Relaxed structures: Ga3AlAs2Sb2

In Ga3AlAs2Sb2, every Sb atom was replaced by N or Bi. Each began in the structure of Ga3AlAs2Sb2, and the atoms and the lattice relaxed within its symmetry.

Ga3AlAs2Sb2 (Cmm2), relaxed in PBEsol (our DFT code):
{"group": "Cmm2", "cell": {"a": 8.333, "b": 8.338, "c": 5.902}, "sites": [["Al", "2a", 0, 0, 0.5229], ["As", "4e", 0, 0.2517, 0.7498], ["Ga", "2b", 0, 0.5, 0.5136], ["Ga", "4c", 0.25, 0.25, 0.9826], ["Sb", "4d", 0.2485, 0, 0.2493]]}

Ga3AlAs2Sb2 (Cmm2), relaxed in vdW-DF-cx (VASP):
{"group": "Cmm2", "cell": {"a": 8.363, "b": 8.364, "c": 5.923}, "sites": [["Al", "2a", 0, 0, 0.523], ["As", "4e", 0, 0.2517, 0.7498], ["Ga", "2b", 0, 0.5, 0.5134], ["Ga", "4c", 0.25, 0.25, 0.9828], ["Sb", "4d", 0.2486, 0, 0.2492]]}

Ga3AlAs2N2 (Cmm2), relaxed in r2SCAN (our DFT code):
{"group": "Cmm2", "cell": {"a": 7.141, "b": 7.207, "c": 5.048}, "sites": [["Al", "2a", 0, 0, 0.4325], ["As", "4e", 0, 0.2446, 0.7478], ["Ga", "2b", 0, 0.5, 0.4545], ["Ga", "4c", 0.25, 0.25, 0.0526], ["N", "4d", 0.2446, 0, 0.2561]]}

Ga3AlAs2Bi2 (Cmm2), relaxed in PBEsol (our DFT code):
{"group": "Cmm2", "cell": {"a": 8.457, "b": 8.458, "c": 6.036}, "sites": [["Al", "2a", 0, 0, 0.533], ["As", "4e", 0, 0.2525, 0.7496], ["Bi", "4d", 0.2466, 0, 0.2496], ["Ga", "2b", 0, 0.5, 0.5182], ["Ga", "4c", 0.25, 0.25, 0.9752]]}

Ga3AlAs2Bi2 (Cmm2), relaxed in vdW-DF-cx (VASP):
{"group": "Cmm2", "cell": {"a": 8.486, "b": 8.488, "c": 6.063}, "sites": [["Al", "2a", 0, 0, 0.4663], ["As", "4d", 0.2474, 0.5, 0.2503], ["Bi", "4e", 0, 0.2466, 0.7505], ["Ga", "2b", 0, 0.5, 0.4824], ["Ga", "4c", 0.25, 0.25, 0.0248]]}

Ga3AlAs2Bi2 (Cmm2), relaxed in r2SCAN+rVV10 (our DFT code):
{"group": "Cmm2", "cell": {"a": 8.44, "b": 8.443, "c": 6.021}, "sites": [["Al", "2a", 0, 0, 0.5316], ["As", "4e", 0, 0.2519, 0.7495], ["Bi", "4d", 0.2472, 0, 0.2496], ["Ga", "2b", 0, 0.5, 0.5191], ["Ga", "4c", 0.25, 0.25, 0.9756]]}

Ga3AlAs2Bi2 (Cmm2), held on the lattice of Ga3AlAs2Sb2, relaxed in r2SCAN (our DFT code):
{"group": "Cmm2", "cell": {"a": 8.355, "b": 8.356, "c": 5.916}, "sites": [["Al", "2a", 0, 0, 0.533], ["As", "4e", 0, 0.2523, 0.7494], ["Bi", "4d", 0.2467, 0, 0.2498], ["Ga", "2b", 0, 0.5, 0.5187], ["Ga", "4c", 0.25, 0.25, 0.975]]}

Ga3AlAs2Bi2 (Cmm2), held on the lattice of Ga3AlAs2Sb2, relaxed in PBEsol (our DFT code):
{"group": "Cmm2", "cell": {"a": 8.332, "b": 8.338, "c": 5.902}, "sites": [["Al", "2a", 0, 0, 0.5365], ["As", "4e", 0, 0.2538, 0.7495], ["Bi", "4d", 0.2451, 0, 0.2496], ["Ga", "2b", 0, 0.5, 0.5161], ["Ga", "4c", 0.25, 0.25, 0.9745]]}
